Trigonal Co3ZnSi5 from first principles

The starting structure is that of CoSi2 (Fm-3m), with 1/6 of the Si replaced by Zn in one ordered arrangement.

The geometry is from PBE (GPAW, 650 eV cutoff) under symmetry constraints. Values from the machine-learned potential SevenNet-0 follow a separate relaxation.

Computing times, on virtual CPUs of a shared server
Method | k-points | One run
PBE (GPAW) | 9×9×3 | 1.8 min on 2 CPUs
SevenNet-0 | n/a | under 1 s on 1 CPU
One run is the wall time to compute the 9-atom cell from scratch, at fixed geometry with those k-points, plus any analysis of its bands, orbitals and charges, which differs between methods.

The density of states is a broadened average over interpolated bands, and can be 20% or more from the value at the Fermi level itself. The properties listed below are for a state with no moment on Co.

data_Co3ZnSi5
_symmetry_space_group_name_H-M 'P3m1'
_symmetry_Int_Tables_number 156
_cell_length_a 3.797
_cell_length_b 3.797
_cell_length_c 9.592
_cell_angle_alpha 90
_cell_angle_beta 90
_cell_angle_gamma 120
loop_
_atom_site_label
_atom_site_fract_x
_atom_site_fract_y
_atom_site_fract_z
Si1 0 0 0.7464
Si2 0.6667 0.3333 0.9076
Si3 0.6667 0.3333 0.4209
Si4 0.3333 0.6667 0.5832
Si5 0 0 0.2512
Co1 0 0 0.9856
Co2 0.6667 0.3333 0.6655
Co3 0.3333 0.6667 0.3448
Zn1 0.3333 0.6667 0.0947

At 0 K, PBE in the program VASP finds no imaginary vibration at the zone centre.

Property | Method and value
Formation energy (eV/atom) | PBE gives −0.332, SevenNet-0 gives −0.371
Volume per atom (Å³) | PBE gives 13.31, SevenNet-0 gives 13.11
Bulk modulus (GPa) | SevenNet-0 gives 150
Density of states at E_F (states/eV per atom) | PBE gives 0.49
Shear modulus (GPa) | SevenNet-0 gives 10
Highest phonon at Γ (cm⁻¹) | SevenNet-0 gives 348

It has no band gap in PBE, and the states at the Fermi level are mainly Co d.